TaAg2 (Cmcm)

TaAg2 was derived from TaPt2 (Cmcm) by replacing Pt by Pd, then replacing Pd by Ag.

We optimised the atoms and lattice with plane-wave PBEsol, keeping the symmetry. For comparison we relaxed it with the hybrid HSE06, the machine-learned potential SevenNet-0 and r2SCAN.

Computing times, on virtual CPUs of a shared AMD EPYC server
Method | k-points | One run
PBEsol | 9×9×8 | 45 s on 1 CPU
r2SCAN | 9×9×8 | 44 s on 1 CPU
HSE06 | 7×7×7 | 48 s on 6 CPUs
HISS | 7×7×7 | 53 s on 6 CPUs
SevenNet-0 | n/a | under 1 s on 1 CPU
One run is the wall time to compute the 6-atom cell from scratch, at fixed geometry with those k-points, plus any analysis of its bands, orbitals and charges, which differs between methods.

HSE06 tends to make a metal's bands too wide and its moments too large, so a GGA is often nearer to measurement. The density of states is a broadened average over interpolated bands, and can be 20% or more from the value at the Fermi level itself.

Property | PBEsol | HSE06 | SevenNet-0 | r2SCAN
Formation energy (eV/atom) | 0.373 | 0.473 | 0.338 | 0.451
Volume per atom (Å³) | 16.81 | 17.37 | 17.95 | 17.22
Bulk modulus (GPa) | 162 | 142 | 123 | 151
Density of states within 0.4 eV of E_F (states/eV per atom) | 0.65 | 0.43 | n/a | 0.55
Shear modulus (GPa) | 49 | 43 | 34 | 40
Debye temperature from elasticity (K) | 254 | 240 | 214 | 231

It has no band gap in PBEsol, and the states at the Fermi level are mainly Ta d. It has none in HSE06 or HISS either.

At 0 K, PBEsol finds no imaginary vibration at the zone centre. In PBEsol it is unstable against its elements.

data_TaAg2
_symmetry_space_group_name_H-M 'Cmcm'
_symmetry_Int_Tables_number 63
_cell_length_a 8.494
_cell_length_b 5.05
_cell_length_c 4.703
_cell_angle_alpha 90
_cell_angle_beta 90
_cell_angle_gamma 90
loop_
_atom_site_label
_atom_site_fract_x
_atom_site_fract_y
_atom_site_fract_z
Ta1 0 0.3397 0.25
Ag1 0.3313 0.3365 0.25